Relaxed structures: In6P5As

In In6P5As, one P atom in 15 (site 5 of 5) was replaced by Ge or Se. All runs used one cell of 36 atoms, in which the atoms and the lattice relaxed.

Ge substituting for P (site 5 of 5) in In6P5As (P3m1), 1 in 15, relaxed in PBE (Quantum ESPRESSO):
{"group": "P31m", "cell": {"a": 7.324, "c": 20.98}, "sites": [["As", "1a", 0, 0, 0.5424], ["As", "2b", "1/3", "2/3", 0.5445], ["Ge", "1a", 0, 0, 0.2082], ["In", "1a", 0, 0, 0.0013], ["In", "1a", 0, 0, 0.3326], ["In", "1a", 0, 0, 0.6701], ["In", "2b", "1/3", "2/3", 0.3309], ["In", "2b", "1/3", "2/3", 0.672], ["In", "2b", "1/3", "2/3", 0.9983], ["In", "3c", 0, 0.3319, 0.8353], ["In", "3c", 0, 0.3358, 0.4961], ["In", "3c", 0, 0.3368, 0.1637], ["P", "1a", 0, 0, 0.8773], ["P", "2b", "1/3", "2/3", 0.2069], ["P", "2b", "1/3", "2/3", 0.8751], ["P", "3c", 0, 0.3322, 0.7118], ["P", "3c", 0, 0.3354, 0.3737], ["P", "3c", 0, 0.3365, 0.0402]]}

Se substituting for P (site 5 of 5) in In6P5As (P3m1), 1 in 15, relaxed in PBE (Quantum ESPRESSO):
{"group": "P31m", "cell": {"a": 7.378, "c": 20.874}, "sites": [["As", "1a", 0, 0, 0.5423], ["As", "2b", "1/3", "2/3", 0.5434], ["In", "1a", 0, 0, 0.3401], ["In", "1a", 0, 0, 0.6712], ["In", "1a", 0, 0, 0.9998], ["In", "2b", "1/3", "2/3", 0.3331], ["In", "2b", "1/3", "2/3", 0.6722], ["In", "2b", "1/3", "2/3", 0.9981], ["In", "3c", 0, 0.3326, 0.8353], ["In", "3c", 0, 0.3345, 0.4978], ["In", "3c", 0, 0.353, 0.1619], ["P", "1a", 0, 0, 0.8761], ["P", "2b", "1/3", "2/3", 0.208], ["P", "2b", "1/3", "2/3", 0.8748], ["P", "3c", 0, 0.3328, 0.7111], ["P", "3c", 0, 0.3343, 0.0391], ["P", "3c", 0, 0.336, 0.373], ["Se", "1a", 0, 0, 0.2066]]}
